Relaxed structures: HfSiO4

The amount of Cl in HfSiO4 was varied, by putting it in place of one O atom (next to 2 Si) in cells of 24, 12 and 6 atoms. In each cell the atoms and the lattice relaxed.

HfSiO4 (Cmmm), relaxed in PBE (Quantum ESPRESSO):
{"group": "Cmmm", "cell": {"a": 6.377, "b": 6.579, "c": 2.98}, "sites": [["Hf", "2c", 0, 0.5, 0.5], ["O", "4g", 0.2212, 0.5, 0], ["O", "4j", 0, 0.1783, 0.5], ["Si", "2a", 0, 0, 0]]}

HfSiO4 (Cmmm), relaxed in TPSS (VASP):
{"group": "Cmmm", "cell": {"a": 6.349, "b": 6.536, "c": 2.962}, "sites": [["Hf", "2c", 0, 0.5, 0.5], ["O", "4g", 0.2213, 0.5, 0], ["O", "4j", 0, 0.1784, 0.5], ["Si", "2a", 0, 0, 0]]}

HfSiO4 (Cmmm), relaxed in PW91 (SIESTA):
{"group": "Cmmm", "cell": {"a": 6.372, "b": 6.576, "c": 2.986}, "sites": [["Hf", "2c", 0, 0.5, 0.5], ["O", "4g", 0.22, 0.5, 0], ["O", "4j", 0, 0.1791, 0.5], ["Si", "2a", 0, 0, 0]]}

Cl substituting for O (next to 2 Si) in HfSiO4 (Cmmm), 6.25% Cl, relaxed in PBE (Quantum ESPRESSO) (doubtful):
{"group": "Imm2", "cell": {"a": 6.324, "b": 12.135, "c": 6.866}, "sites": [["Cl", "2a", 0, 0, 0.2088], ["Hf", "2a", 0, 0, 0.5684], ["Hf", "2b", 0, 0.5, 0.4961], ["Hf", "4d", 0, 0.2483, 0.4752], ["O", "2a", 0, 0, 0.848], ["O", "2b", 0, 0.5, 0.1768], ["O", "2b", 0, 0.5, 0.8228], ["O", "4d", 0, 0.253, 0.1697], ["O", "4d", 0, 0.2608, 0.8168], ["O", "8e", 0.2213, 0.1235, 0.5114], ["O", "8e", 0.2242, 0.371, 0.4879], ["Si", "4d", 0, 0.1514, 0.9835], ["Si", "4d", 0, 0.3832, 0.9957]]}

Cl substituting for O (next to 2 Si) in HfSiO4 (Cmmm), 6.25% Cl, relaxed in PW91 (SIESTA):
{"group": "Imm2", "cell": {"a": 6.323, "b": 12.164, "c": 6.848}, "sites": [["Cl", "2a", 0, 0, 0.7911], ["Hf", "2a", 0, 0, 0.4318], ["Hf", "2b", 0, 0.5, 0.5034], ["Hf", "4d", 0, 0.2486, 0.5232], ["O", "2a", 0, 0, 0.1519], ["O", "2b", 0, 0.5, 0.1787], ["O", "2b", 0, 0.5, 0.8227], ["O", "4d", 0, 0.2534, 0.8297], ["O", "4d", 0, 0.2608, 0.1847], ["O", "8e", 0.2196, 0.1234, 0.489], ["O", "8e", 0.2227, 0.3712, 0.512], ["Si", "4d", 0, 0.1505, 0.0163], ["Si", "4d", 0, 0.3828, 0.0044]]}

Cl substituting for O (next to 2 Si) in HfSiO4 (Cmmm), 12.5% Cl, relaxed in PBE (Quantum ESPRESSO) (doubtful):
12
Lattice="3.8173 -3.1342 -2.9511 -3.8173 -3.1342 -2.9511 3.8173 3.1342 -2.9511" pbc="T T T"
Si 3.655 -3.134 -8.703
O 2.568 -3.134 -7.378
Si 3.655 -3.134 -6.053
O 3.824 -1.394 -5.876
Hf 0.518 -3.134 -4.427
O 2.59 -3.134 -4.427
O 1.179 0 -4.427
Hf 3.234 0 -4.427
O 3.824 -1.394 -2.977
O 3.824 1.394 -2.977
O 0.007 -1.74 -2.925
Cl 1.659 0 -1.476

Cl substituting for O (next to 2 Si) in HfSiO4 (Cmmm), 12.5% Cl, relaxed in TPSS (VASP):
12
Lattice="3.7365 -3.1364 -2.9345 -3.7365 -3.1364 -2.9345 3.7365 3.1364 -2.9345" pbc="T T T"
Si 3.575 -3.136 -8.656
O 2.469 -3.136 -7.336
Si 3.575 -3.136 -6.017
O 3.741 -1.406 -5.853
Hf 0.495 -3.136 -4.402
O 2.553 -3.136 -4.402
O 1.163 0 -4.402
Hf 3.217 0 -4.402
O 3.741 -1.406 -2.951
O 3.741 1.406 -2.951
O 0.005 -1.73 -2.918
Cl 1.618 0 -1.467

Cl substituting for O (next to 2 Si) in HfSiO4 (Cmmm), 12.5% Cl, relaxed in PW91 (SIESTA):
12
Lattice="3.765 -3.1409 -2.9771 -3.765 -3.1409 -2.9771 3.765 3.1409 -2.9771" pbc="T T T"
Si 3.607 -3.141 -8.779
O 2.505 -3.141 -7.443
Si 3.607 -3.141 -6.107
O 3.768 -1.389 -5.938
Hf 0.498 -3.141 -4.466
O 2.553 -3.141 -4.466
O 1.187 0 -4.466
Hf 3.24 0 -4.466
O 0.003 -1.752 -2.961
O 3.768 -1.389 -2.993
O 3.768 1.389 -2.993
Cl 1.615 0 -1.489

Cl substituting for O (next to 2 Si) in HfSiO4 (Cmmm), 25% Cl, relaxed in PBE (Quantum ESPRESSO):
6
Lattice="0 0 2.9559 4.4773 3.0395 0 -4.4773 3.0395 0" pbc="T T T"
O 0.015 1.397 0
Si 3.642 3.039 0
O 0.015 4.682 0
Cl -2.138 3.039 1.478
Hf 0.22 3.039 1.478
O 2.724 3.039 1.478

Cl substituting for O (next to 2 Si) in HfSiO4 (Cmmm), 25% Cl, relaxed in WC (GPAW):
6
Lattice="0 0 2.9419 4.3653 3.0123 0 -4.3653 3.0123 0" pbc="T T T"
O 0.028 1.4 0
Si 3.55 3.012 0
O 0.028 4.625 0
Cl -2.109 3.012 1.471
Hf 0.244 3.012 1.471
O 2.624 3.012 1.471

Cl substituting for O (next to 2 Si) in HfSiO4 (Cmmm), 25% Cl, relaxed in PW91 (SIESTA):
6
Lattice="0 0 2.9604 4.4191 3.0344 0 -4.4191 3.0344 0" pbc="T T T"
O 0.036 1.406 0
Si 3.602 3.034 0
O 0.036 4.662 0
Cl -2.133 3.034 1.48
Hf 0.213 3.034 1.48
O 2.665 3.034 1.48
